Relaxed structures: RhNiAs

In RhNiAs, every Rh atom was replaced by Ir or Pt. Each began in the structure of RhNiAs, and the atoms and the lattice relaxed within its symmetry.

RhNiAs (P4/nmm), relaxed in LAK (VASP):
{"group": "P4/nmm", "origin": 2, "cell": {"a": 3.639, "c": 6.193}, "sites": [["As", "2c", 0.25, 0.25, 0.7498], ["Ni", "2a", 0.25, 0.75, 0], ["Rh", "2c", 0.25, 0.25, 0.3629]]}

RhNiAs (P4/nmm), relaxed in PBE (SIESTA):
{"group": "P4/nmm", "origin": 2, "cell": {"a": 3.623, "c": 6.24}, "sites": [["As", "2c", 0.25, 0.25, 0.7479], ["Ni", "2a", 0.25, 0.75, 0], ["Rh", "2c", 0.25, 0.25, 0.3604]]}

IrNiAs (P4/nmm), relaxed in LAK (VASP):
{"group": "P4/nmm", "origin": 2, "cell": {"a": 3.658, "c": 6.151}, "sites": [["As", "2c", 0.25, 0.25, 0.7489], ["Ir", "2c", 0.25, 0.25, 0.3621], ["Ni", "2a", 0.25, 0.75, 0]]}

IrNiAs (P4/nmm), relaxed in PBE (SIESTA):
{"group": "P4/nmm", "origin": 2, "cell": {"a": 3.659, "c": 6.187}, "sites": [["As", "2c", 0.25, 0.25, 0.7495], ["Ir", "2c", 0.25, 0.25, 0.361], ["Ni", "2a", 0.25, 0.75, 0]]}

PtNiAs (P4/nmm), unstable to distortion according to a learned potential, relaxed in LAK (VASP):
{"group": "P4/nmm", "origin": 2, "cell": {"a": 3.812, "c": 6.11}, "sites": [["As", "2c", 0.25, 0.25, 0.752], ["Ni", "2a", 0.25, 0.75, 0], ["Pt", "2c", 0.25, 0.25, 0.3504]]}

PtNiAs (P4/nmm), unstable to distortion according to a learned potential, relaxed in PBE (SIESTA):
{"group": "P4/nmm", "origin": 2, "cell": {"a": 3.807, "c": 6.13}, "sites": [["As", "2c", 0.25, 0.25, 0.7503], ["Ni", "2a", 0.25, 0.75, 0], ["Pt", "2c", 0.25, 0.25, 0.344]]}

PtNiAs (P4/nmm), held on the lattice of RhNiAs, relaxed in PBEsol (VASP):
{"group": "P4/nmm", "origin": 2, "cell": {"a": 3.558, "c": 6.112}, "sites": [["As", "2c", 0.25, 0.25, 0.7519], ["Ni", "2a", 0.25, 0.75, 0], ["Pt", "2c", 0.25, 0.25, 0.359]]}

PtNiAs (P4/nmm), held on the lattice of RhNiAs, relaxed in LAK (VASP):
{"group": "P4/nmm", "origin": 2, "cell": {"a": 3.639, "c": 6.193}, "sites": [["As", "2c", 0.25, 0.25, 0.7509], ["Ni", "2a", 0.25, 0.75, 0], ["Pt", "2c", 0.25, 0.25, 0.3584]]}

PtNiAs (P4/nmm), held on the lattice of RhNiAs, relaxed in PBE (SIESTA):
{"group": "P4/nmm", "origin": 2, "cell": {"a": 3.623, "c": 6.24}, "sites": [["As", "2c", 0.25, 0.25, 0.7509], ["Ni", "2a", 0.25, 0.75, 0], ["Pt", "2c", 0.25, 0.25, 0.3564]]}
